Relaxed structures: TaNiTe2

One point defect at a time was put into TaNiTe2: Ni interstitial; Ta interstitial. The perfect cell has 32 atoms. Its lattice was held, and the atoms relaxed.

TaNiTe2 (Pmna), relaxed in r2SCAN+rVV10:
{"group": "Pmna", "cell": {"a": 7.893, "b": 7.369, "c": 6.236}, "sites": [["Ni", "4h", 0, 0.1166, 0.1434], ["Ta", "4e", 0.2054, 0, 0.5], ["Te", "4g", 0.25, 0.3156, 0.25], ["Te", "4h", 0, 0.2219, 0.7491]]}

A neutral Ni interstitial in TaNiTe2 (Pmna), 32-atom cell, relaxed in r2SCAN+rVV10:
33
Lattice="0 7.3686 6.2363 0 -7.3686 6.2363 7.893 0 6.2363" pbc="T T T"
Ni 0.007 0.82 0.966
Ta 1.599 0.029 3.237
Ni 3.906 -0.891 4.083
Te 3.839 1.649 4.703
Te 1.971 -2.389 4.853
Ni 0.02 -0.851 5.437
Ta 5.526 0.078 6.226
Ta 2.326 0.009 6.341
Ni 0.004 0.894 7.238
Te 7.815 -1.675 7.8
Te 1.96 -5.086 7.873
Te 0.138 -1.614 7.897
Te 4.016 -1.6 7.857
Te 5.929 2.319 7.864
Te 1.982 2.395 7.896
Ni 3.941 0.89 8.527
Ni 2.092 4.978 8.609
Ta 6.274 -0.044 9.389
Ta 1.618 0.099 9.492
Ni 3.945 -0.847 10.319
Te 7.78 -5.728 10.996
Te 1.971 -2.329 10.967
Te 5.946 -2.306 10.975
Te 3.782 1.636 11.002
Te 7.78 1.647 11.012
Te 5.904 5.039 10.994
Ta 5.581 0.124 12.431
Ta 2.337 -0.145 12.628
Te 4.274 -1.661 14.064
Te 5.895 2.328 14.122
Ni 3.933 0.81 14.747
Ta 6.289 -0.069 15.619
Ni 7.88 -0.866 17.855

A neutral Ni interstitial in TaNiTe2 (Pmna), 32-atom cell, relaxed in rVV10:
33
Lattice="0 7.4267 6.3005 0 -7.4267 6.3005 8.0242 0 6.3005" pbc="T T T"
Ni 0.028 0.818 0.981
Ta 1.599 0.066 3.301
Ni 3.962 -0.917 4.128
Te 3.884 1.671 4.763
Te 1.992 -2.446 4.924
Ni 0.013 -0.851 5.486
Ta 5.63 0.066 6.28
Ta 2.351 -0.011 6.427
Te 4.092 -1.651 7.927
Te 7.921 -1.736 7.884
Te 6.04 2.359 7.931
Te 1.994 -5.098 7.962
Te 0.161 -1.669 7.997
Te 2.011 2.428 7.957
Ni 4.014 0.902 8.603
Ni 2.171 5.184 8.706
Ta 6.378 -0.037 9.477
Ta 1.655 0.103 9.588
Ni 4.007 -0.847 10.432
Te 7.901 -5.75 11.093
Te 2.016 -2.384 11.088
Te 6.047 -2.344 11.075
Te 3.813 1.697 11.124
Te 7.865 1.717 11.13
Te 6.003 5.036 11.106
Ta 5.656 0.151 12.546
Ta 2.397 -0.169 12.771
Ni 8.01 0.892 13.629
Te 4.434 -1.753 14.168
Te 5.978 2.371 14.279
Ni 3.992 0.799 14.883
Ta 6.381 -0.088 15.776
Ni 8.021 -0.882 18.027

A neutral Ta interstitial in TaNiTe2 (Pmna), 32-atom cell, relaxed in r2SCAN+rVV10:
33
Lattice="0 7.3686 6.2363 0 -7.3686 6.2363 7.893 0 6.2363" pbc="T T T"
Ni 0.004 0.911 0.957
Ta 1.542 0.034 3.223
Ni 3.871 -0.97 3.967
Te 1.935 -2.45 4.673
Te 3.883 1.566 4.698
Ni 0.034 -0.862 5.444
Ta 2.319 -0.061 6.308
Ta 5.462 -0.057 6.276
Te 5.862 2.315 7.812
Te 1.967 -5.022 7.911
Te 0.169 -1.676 7.94
Te 3.865 -1.701 7.864
Te 7.502 -1.499 7.872
Te 1.977 2.24 7.882
Ta 2.12 5.049 8.102
Ni 3.946 0.782 8.511
Ta 1.617 -0.004 9.537
Ta 6.195 0.148 9.568
Ni 3.877 -0.897 10.368
Te 3.819 1.658 10.938
Te 5.933 -2.26 10.978
Te 5.921 5.015 10.981
Te 7.865 1.704 11.096
Te 1.977 -2.412 11.218
Ta 5.635 0.243 12.369
Ta 2.373 -0.072 12.708
Ni 7.874 0.816 13.525
Te 4.586 -1.57 14.024
Te 5.943 2.359 14.167
Ni 3.95 0.86 14.742
Ta 6.348 -0.011 15.699
Te 7.889 1.667 17.248
Ni 7.891 -0.832 17.887

A neutral Ta interstitial in TaNiTe2 (Pmna), 32-atom cell, relaxed in rVV10:
33
Lattice="0 7.4267 6.3005 0 -7.4267 6.3005 8.0242 0 6.3005" pbc="T T T"
Ni 0.01 0.898 0.982
Ta 1.537 0.042 3.259
Ni 3.92 -0.992 4.008
Te 1.949 -2.493 4.732
Te 3.939 1.603 4.76
Ni 0.017 -0.862 5.498
Ta 5.579 -0.063 6.327
Ta 2.338 -0.058 6.375
Te 3.931 -1.741 7.916
Te 5.971 2.354 7.885
Te 1.992 -5.031 7.993
Te 7.601 -1.585 7.968
Te 2.002 2.282 7.958
Te 0.195 -1.714 8.053
Ta 2.181 5.13 8.191
Ni 4.016 0.791 8.577
Ta 1.663 0.013 9.645
Ta 6.306 0.155 9.652
Ni 3.952 -0.898 10.477
Te 3.889 1.731 11.043
Te 6.032 -2.311 11.084
Te 6.019 5.013 11.092
Te 7.972 1.766 11.206
Te 2.03 -2.456 11.347
Ni 0.017 -0.853 11.763
Ta 5.713 0.272 12.501
Ta 2.45 -0.059 12.83
Ni 7.99 0.824 13.687
Te 4.718 -1.653 14.138
Te 6.024 2.407 14.326
Ni 4.004 0.856 14.886
Ta 6.424 -0.022 15.87
Te 8.012 1.704 17.42
